Relaxed structures: LaInO3

Biaxial strain was applied to LaInO3 in the (001) plane. Positive strain is tensile. The atoms and the rest of the lattice relaxed, so that the only stress is the imposed one.

LaInO3 (Pnma), relaxed in PBE (VASP):
{"group": "Pnma", "cell": {"a": 6.011, "b": 8.346, "c": 5.77}, "sites": [["In", "4b", 0, 0, 0.5], ["La", "4c", 0.0557, 0.75, 0.9828], ["O", "4c", 0.0504, 0.25, 0.6197], ["O", "8d", 0.197, 0.0634, 0.1946]]}

LaInO3 (Pnma), -1% biaxial strain in the (001) plane, relaxed in PBE (VASP):
{"group": "Pnma", "cell": {"a": 5.951, "b": 8.263, "c": 5.826}, "sites": [["In", "4b", 0, 0, 0.5], ["La", "4c", 0.0529, 0.75, 0.985], ["O", "4c", 0.0499, 0.25, 0.6196], ["O", "8d", 0.197, 0.0625, 0.1956]]}

LaInO3 (Pnma), +1% biaxial strain in the (001) plane, relaxed in PBE (VASP):
{"group": "Pnma", "cell": {"a": 6.071, "b": 8.43, "c": 5.714}, "sites": [["In", "4b", 0, 0, 0.5], ["La", "4c", 0.058, 0.75, 0.9809], ["O", "4c", 0.0507, 0.25, 0.6197], ["O", "8d", 0.1968, 0.0643, 0.1937]]}

LaInO3 (Pnma), +2% biaxial strain in the (001) plane, relaxed in PBE (VASP):
{"group": "Pnma", "cell": {"a": 6.131, "b": 8.513, "c": 5.659}, "sites": [["In", "4b", 0, 0, 0.5], ["La", "4c", 0.0606, 0.75, 0.9787], ["O", "4c", 0.0508, 0.25, 0.6198], ["O", "8d", 0.1967, 0.0653, 0.193]]}

LaInO3 (Pnma), +2% biaxial strain in the (001) plane, other dimensions held, relaxed in PBE (VASP):
{"group": "Pnma", "cell": {"a": 6.131, "b": 8.513, "c": 5.77}, "sites": [["In", "4b", 0, 0, 0.5], ["La", "4c", 0.0575, 0.75, 0.9804], ["O", "4c", 0.0526, 0.25, 0.6218], ["O", "8d", 0.1972, 0.0657, 0.1957]]}
